Crystal record: Pt2Cu2InAl (P-6m2)

This crystal was built from Ni2Cu2InGa (P-6m2; itself made from Ni2In by substitution) by replacing Ni by Co, then replacing Ga by Al, then replacing Co by Pt.

How was it computed?
The geometry is from PBE (VASP, 500 eV cutoff) under symmetry constraints. Values from the machine-learned potential PET-OMat-S follow a separate relaxation.

Computing times, on virtual CPUs of a shared server
Method | k-points | One run
PBE (VASP) | 11×11×8 | 2 min on 1 CPU
PET-OMat-S | n/a | under 1 s on 1 CPU
One run is the wall time to compute the 6-atom cell from scratch, at fixed geometry with those k-points, plus any analysis of its bands, orbitals and charges, which differs between methods.

A machine-learned potential finds that this structure, once disturbed, distorts and gains at least 31 meV per atom. The density of states is a broadened average over interpolated bands, and can be 20% or more from the value at the Fermi level itself.

Where are the atoms?
The crystal is hexagonal (P-6m2). Its primitive cell in fractional coordinates:
a, b, c = 4.332, 4.332, 5.54 Å; α, β, γ = 90°, 90°, 120°
Pt 0 0 0.2573
Pt 0 0 0.7427
Cu 0.6667 0.3333 0.5
Cu 0.3333 0.6667 0
Al 0.3333 0.6667 0.5
In 0.6667 0.3333 0

What is known of its stability?
At 0 K, PET-OMat-S finds it unstable against strain.

What does the calculation predict?
Method | Formation energy (eV/atom) | Volume per atom (Å³) | Density of states at E_F (states/eV per atom)
PBE | −0.368 | 15.00 | 0.30
PET-OMat-S | −0.376 | 14.95 | n/a

It has no band gap in PBE.